Relaxed structures: HgCdSTe

In HgCdSTe, one S atom in 7 was replaced by N, P or As. All runs used one cell of 28 atoms, in which the atoms and the lattice relaxed.

HgCdSTe (R3m), relaxed in rMS-RPBEl (VASP):
{"group": "R3m", "cell": {"a": 4.453, "c": 21.775}, "sites": [["Cd", "3a", 0, 0, 0.0077], ["Hg", "3a", 0, 0, 0.4942], ["S", "3a", 0, 0, 0.1248], ["Te", "3a", 0, 0, 0.6233]]}

N substituting for S in HgCdSTe (R3m), 1 in 7, relaxed in r2SCAN (VASP):
{"group": "R3", "cell": {"a": 11.494, "c": 21.684}, "sites": [["Cd", "3a", 0, 0, 0.98], ["Cd", "9b", 0.0473, 0.2359, 0.6556], ["Cd", "9b", 0.1437, 0.7182, 0.9892], ["Hg", "3a", 0, 0, 0.5085], ["Hg", "9b", 0.0533, 0.238, 0.1766], ["Hg", "9b", 0.1785, 0.7101, 0.5106], ["N", "3a", 0, 0, 0.8795], ["S", "9b", 0.0514, 0.2424, 0.5397], ["S", "9b", 0.1408, 0.7198, 0.8735], ["Te", "3a", 0, 0, 0.3768], ["Te", "9b", 0.044, 0.2322, 0.0437], ["Te", "9b", 0.1426, 0.7152, 0.3795]]}

P substituting for S in HgCdSTe (R3m), 1 in 7, relaxed in r2SCAN (VASP):
{"group": "R3", "cell": {"a": 11.599, "c": 21.882}, "sites": [["Cd", "3a", 0, 0, 0.0036], ["Cd", "9b", 0.0498, 0.8104, 0.679], ["Cd", "9b", 0.1459, 0.4319, 0.0109], ["Hg", "3a", 0, 0, 0.4938], ["Hg", "9b", 0.0468, 0.8277, 0.1578], ["Hg", "9b", 0.1426, 0.4281, 0.4909], ["P", "3a", 0, 0, 0.1182], ["S", "9b", 0.0473, 0.8084, 0.7939], ["S", "9b", 0.1447, 0.4298, 0.1262], ["Te", "3a", 0, 0, 0.6243], ["Te", "9b", 0.0484, 0.8071, 0.2897], ["Te", "9b", 0.1384, 0.4249, 0.6215]]}

P substituting for S in HgCdSTe (R3m), 1 in 7, relaxed in rMS-RPBEl (VASP):
{"group": "R3", "cell": {"a": 11.682, "c": 21.994}, "sites": [["Cd", "3a", 0, 0, 0.9968], ["Cd", "9b", 0.0468, 0.2349, 0.6563], ["Cd", "9b", 0.1445, 0.7162, 0.9883], ["Hg", "3a", 0, 0, 0.5064], ["Hg", "9b", 0.0488, 0.2369, 0.1749], ["Hg", "9b", 0.1644, 0.7161, 0.5071], ["P", "3a", 0, 0, 0.8817], ["S", "9b", 0.0469, 0.2367, 0.5408], ["S", "9b", 0.1425, 0.7149, 0.8734], ["Te", "3a", 0, 0, 0.3767], ["Te", "9b", 0.0471, 0.2415, 0.0452], ["Te", "9b", 0.1401, 0.7147, 0.3769]]}

As substituting for S in HgCdSTe (R3m), 1 in 7, relaxed in r2SCAN (VASP):
{"group": "R3", "cell": {"a": 11.635, "c": 21.936}, "sites": [["As", "3a", 0, 0, 0.1165], ["Cd", "3a", 0, 0, 0.9981], ["Cd", "9b", 0.0493, 0.8107, 0.6794], ["Cd", "9b", 0.1459, 0.4319, 0.0111], ["Hg", "3a", 0, 0, 0.4939], ["Hg", "9b", 0.0467, 0.8216, 0.1589], ["Hg", "9b", 0.1411, 0.4274, 0.4908], ["S", "9b", 0.046, 0.8094, 0.7941], ["S", "9b", 0.145, 0.4312, 0.1262], ["Te", "3a", 0, 0, 0.6244], ["Te", "9b", 0.0482, 0.8066, 0.2907], ["Te", "9b", 0.1365, 0.4223, 0.6212]]}

As substituting for S in HgCdSTe (R3m), 1 in 7, relaxed in PBEsol (VASP):
{"group": "R3", "cell": {"a": 11.511, "c": 21.769}, "sites": [["As", "3a", 0, 0, 0.1182], ["Cd", "3a", 0, 0, 0.0003], ["Cd", "9b", 0.0493, 0.8108, 0.6795], ["Cd", "9b", 0.1465, 0.432, 0.0109], ["Hg", "3a", 0, 0, 0.4935], ["Hg", "9b", 0.0468, 0.8178, 0.1583], ["Hg", "9b", 0.1402, 0.4273, 0.4912], ["S", "9b", 0.0456, 0.8092, 0.7942], ["S", "9b", 0.1453, 0.4309, 0.126], ["Te", "3a", 0, 0, 0.624], ["Te", "9b", 0.0488, 0.8068, 0.29], ["Te", "9b", 0.137, 0.4229, 0.6212]]}

As substituting for S in HgCdSTe (R3m), 1 in 7, relaxed in rMS-RPBEl (VASP):
{"group": "R3", "cell": {"a": 11.726, "c": 22.016}, "sites": [["As", "3a", 0, 0, 0.8835], ["Cd", "3a", 0, 0, 0.0024], ["Cd", "9b", 0.0463, 0.2341, 0.6562], ["Cd", "9b", 0.1447, 0.7159, 0.9881], ["Hg", "3a", 0, 0, 0.5061], ["Hg", "9b", 0.0488, 0.2384, 0.1747], ["Hg", "9b", 0.1579, 0.7147, 0.5063], ["S", "9b", 0.046, 0.2353, 0.5408], ["S", "9b", 0.1435, 0.7139, 0.8731], ["Te", "3a", 0, 0, 0.3763], ["Te", "9b", 0.0475, 0.2439, 0.0453], ["Te", "9b", 0.1395, 0.7143, 0.376]]}
